Crystal record: YFeGe2O7 (C2/m)

The starting structure is Materials Project mp-767438.

VASP relaxed the atoms and the lattice in PBE+U, with PBE PAW potentials (O, Fe_pv, Ge_d, Y_sv), a 520 eV cutoff, Gaussian smearing of 0.05 eV, U = 5.3 eV on Fe d and 4×4×4 k-points along the computed cell's own vectors. r2SCAN was run once at that geometry, with no U, from the same starting spins. The spins are collinear and spin–orbit coupling is left out, so no moment has an orbital part. An atom's moment is the part within a sphere round it, so the atoms' moments needn't add up to the cell's. In a test, such moments on V to Ni lay typically 0.2 to 0.4 μB from measured ordered moments. In a test, a search of spin orders like the one below ended with antiparallel spins for three in four known antiferromagnets, and with parallel ones for seven in eight ferromagnets.

Computing times, on virtual CPUs of a shared Intel Xeon server
Method | k-points | Work | Runs | Total CPU time
PBE+U (VASP) | 4×4×4 | 1 cell of 22 atoms, relaxed | 5 | 2.2 h
r2SCAN (VASP) | 4×4×4 | 1 cell of 22 atoms, fixed geometry | 1 | 61 min
A total includes any relaxation, mostly from another method's geometry, and further runs for band edges, spin states, other properties or references, whose cells and meshes can differ.

The PBE+U formation energy is against the pure elements, each relaxed by the same method but with no U on Fe. It includes the fitted corrections of Wang et al. (2021) that the Materials Project uses: −0.687 eV for each O and −2.256 eV for each Fe. In a test on known compounds, such values lay typically 0.05 eV per atom from measured enthalpies, and over 0.18 in one case of ten. It doesn't show whether the crystal is stable against other compounds.

The crystal is monoclinic (C2/m). Its 22-atom cell in fractional coordinates:
a, b, c = 6.946, 6.946, 6.729 Å; α, β, γ = 110.78°, 110.78°, 77.39°
O 0.5685 0.2137 0.1705
O 0.7863 0.4315 0.8295
O 0.4315 0.7863 0.8295
O 0.2137 0.5685 0.1705
O 0.6335 0.6335 0.5401
O 0.3665 0.3665 0.4599
O 0.6845 0.6845 0.1867
O 0.3155 0.3155 0.8133
O 0.8688 0.8688 0.9681
O 0.1312 0.1312 0.0319
O 0.7247 0.0532 0.5974
O 0.9468 0.2753 0.4026
O 0.2753 0.9468 0.4026
O 0.0532 0.7247 0.5974
Fe 0.6961 0.3039 0.5
Fe 0.3039 0.6961 0.5
Ge 0.7811 0.7811 0.4842
Ge 0.2189 0.2189 0.5158
Ge 0.303 0.303 0.0756
Ge 0.697 0.697 0.9244
Y 0.7932 0.2068 0
Y 0.2068 0.7932 0

Spin moments in μB, in the same order of atoms:
PBE+U: 0.08 0.08 −0.08 −0.08 0.00 0.00 0.00 0.00 0.00 0.00 0.09 0.09 −0.09 −0.09 4.33 −4.33 0.00 0.00 0.00 0.00 0.01 −0.01
r2SCAN: 0.10 0.10 −0.10 −0.10 0.00 0.00 0.00 0.00 0.00 0.00 0.12 0.12 −0.12 −0.12 4.16 −4.16 0.00 0.00 0.00 0.00 0.01 −0.01

Property | Method and value
Net spin moment of the 22-atom cell | PBE+U gives 0.00 μB, r2SCAN gives 0.00 μB
Formation energy | PBE+U gives −2.486 eV/atom
Volume | PBE+U gives 12.83 Å³ per atom

In PBE+U the state given has antiparallel spins that cancel, and a gap at the computed k-points. Its spins started with sizes of 5 μB on Fe. The crystal was first relaxed from a start with parallel spins, and one other pattern of signs was then tried at that geometry. That lay 12 meV per atom of Fe below the first state, so it was relaxed in its turn and is the one given. The first had parallel spins, with a net moment of 10.00 μB for this cell. An order that wasn't tried may lie lower. The relaxation kept the symmetry of the atoms and their starting spins. Any distortions of under 0.02 Å were then averaged out.